Sn3Ge3Si5C (Cm)

Sn3Ge3Si5C was built from Sn6Si5C (Cm; itself made from Si by substitution) by replacing 50% of the Sn by Ge in an ordered pattern.

Method
r2SCAN: meta-GGA DFT (VASP), gave the structure
PBEsol: plane-wave DFT (VASP), relaxed for itself
PET-OMat-S: machine-learned potential, relaxed for itself

Computing times, on virtual CPUs of a shared Intel Xeon server
Method | k-points | One run
r2SCAN (VASP) | 8×8×4 | not given
r2SCAN (GPAW) | 8×8×4 | 9.2 min on 8 CPUs
PBEsol (VASP) | 8×8×4 | not given
MS-PBEl (VASP) | 8×8×4 | not given
PET-OMat-S | n/a | under 1 s on 1 CPU
One run is the wall time to compute the 12-atom cell from scratch, at fixed geometry with those k-points, plus any analysis of its bands, orbitals and charges, which differs between methods.

The formation energy's elemental references include diamond-cubic C. The density of states is a broadened average over interpolated bands, and can be 20% or more from the value at the Fermi level itself.

Structure
data_Sn3Ge3Si5C
_symmetry_space_group_name_H-M 'Cm'
_symmetry_Int_Tables_number 8
_cell_length_a 14.802
_cell_length_b 3.945
_cell_length_c 9.51
_cell_angle_alpha 90
_cell_angle_beta 106.27
_cell_angle_gamma 90
loop_
_atom_site_label
_atom_site_fract_x
_atom_site_fract_y
_atom_site_fract_z
C1 0.2332 0 0.4166
Si1 0.9736 0 0.3816
Si2 0.037 0 0.6311
Si3 0.6234 0 0.6955
Si4 0.4364 0 0.9102
Si5 0.5808 0 0.1006
Ge1 0.1042 0 0.2609
Sn1 0.3576 0 0.3219
Sn2 0.7491 0 0.551
Ge2 0.9182 0 0.7566
Ge3 0.6873 0 0.9516
Sn3 0.2993 0 0.0223

Properties
Formation energy (eV/atom): r2SCAN gives 0.269, PBEsol gives 0.260, PET-OMat-S gives 0.255
Volume per atom (Å³): r2SCAN gives 22.21, PBEsol gives 22.02, PET-OMat-S gives 22.80
Bulk modulus (GPa): PET-OMat-S gives 67
Density of states within 0.4 eV of E_F (states/eV per atom): r2SCAN gives 0.09, PBEsol gives 0.13

It has no band gap in r2SCAN.

Stability
At 0 K, PET-OMat-S finds no imaginary vibration in a supercell of 24 atoms. In r2SCAN it is unstable against its elements.